Relaxed structures: TaTi3Si4

One point defect at a time was put into TaTi3Si4: Ta-on-Ti antisite (site 2 of 3); Ta vacancy; Ti-on-Ta antisite. The perfect cell has 32 atoms. Its lattice was held, and the atoms relaxed.

A neutral Ta-on-Ti antisite (site 2 of 3) in TaTi3Si4 (Pmmm), 32-atom cell, relaxed in PBEsol (VASP):
{"group": "Fmmm", "cell": {"a": 8.629, "b": 14.218, "c": 15.113}, "sites": [["Si", "16j", 0.25, 0.25, 0.1245], ["Si", "16m", 0, 0.1246, 0.123], ["Si", "16m", 0, 0.1268, 0.3768], ["Si", "16n", 0.2446, 0, 0.1248], ["Ta", "4b", 0, 0, 0.5], ["Ta", "8c", 0, 0.25, 0.25], ["Ta", "8i", 0, 0, 0.252], ["Ti", "4a", 0, 0, 0], ["Ti", "8h", 0, 0.2499, 0], ["Ti", "16k", 0.25, 0.1251, 0.25], ["Ti", "16o", 0.2489, 0.125, 0]]}

A neutral Ti-on-Ta antisite in TaTi3Si4 (Pmmm), 32-atom cell, relaxed in PBEsol (VASP):
{"group": "Fmmm", "cell": {"a": 8.629, "b": 14.218, "c": 15.113}, "sites": [["Si", "16j", 0.25, 0.25, 0.1255], ["Si", "16m", 0, 0.1236, 0.3735], ["Si", "16m", 0, 0.1253, 0.1271], ["Si", "16n", 0.2449, 0, 0.3747], ["Ta", "4a", 0, 0, 0], ["Ta", "8h", 0, 0.2499, 0], ["Ti", "4b", 0, 0, 0.5], ["Ti", "8c", 0, 0.25, 0.25], ["Ti", "8i", 0, 0, 0.2484], ["Ti", "16k", 0.25, 0.1249, 0.25], ["Ti", "16o", 0.2492, 0.1248, 0.5]]}
